Monoclinic BiSb3SeSTe4 from first principles

BiSb3SeSTe4 was derived from BiSb3Se2Te4 (Cm; itself made from Sb2SeTe2 by substitution) by replacing 50% of the Se by S in an ordered pattern.

How was it computed?
We optimised the atoms and lattice with plane-wave PBE+D3(BJ) in VASP, keeping the symmetry. For comparison we relaxed it with the machine-learned potential SevenNet-l3i5+D3(BJ).

Computing times, on virtual CPUs of a shared server
Method | k-points | One run
PBE+D3(BJ) (VASP) | 6×4×6 | not given
HSE06@PBE (GPAW) | 4×2×4 | 9.6 min on 6 CPUs
SevenNet-l3i5+D3(BJ) | n/a | under 1 s on 1 CPU
One run is the wall time to compute the 10-atom cell from scratch, at fixed geometry with those k-points, plus any analysis of its bands, orbitals and charges, which differs between methods.

The formation energy's elemental references include the S8 molecule.

Where are the atoms?
The crystal is monoclinic (Cm). Its primitive cell in JSON:
{"lattice_angstrom": [[0.0, 4.1903, 0.0], [-0.8399, 0.0, 7.2144], [9.8301, -2.0951, -0.0543]], "species": ["S", "Se", "Sb", "Sb", "Sb", "Te", "Te", "Te", "Te", "Bi"], "fractional": [[0.7488, 0.2519, 0.4976], [0.2481, 0.7457, 0.4962], [0.1635, 0.06, 0.3271], [0.3373, 0.44, 0.6746], [0.6598, 0.5489, 0.3197], [0.4322, 0.1514, 0.8645], [0.0707, 0.3555, 0.1414], [0.9267, 0.6337, 0.8534], [0.574, 0.8605, 0.148], [0.8387, 0.9525, 0.6774]]}

What does the calculation predict?
Property | Method and value
Formation energy (eV/atom) | PBE+D3(BJ) gives −0.228, SevenNet-l3i5+D3(BJ) gives −0.243
Volume per atom (Å³) | PBE+D3(BJ) gives 29.70, SevenNet-l3i5+D3(BJ) gives 29.55
Bulk modulus (GPa) | SevenNet-l3i5+D3(BJ) gives 37

mBJ in the program VASP has no result, as it failed a test of convergence.

What is known of its stability?
At 0 K, SevenNet-l3i5+D3(BJ) finds no imaginary vibration in a supercell of 80 atoms. Its PBE+D3(BJ) energy of mixing from BiSb3Se2Te4 and BiSb3S2Te4 in the P1 structure is +4 meV/atom.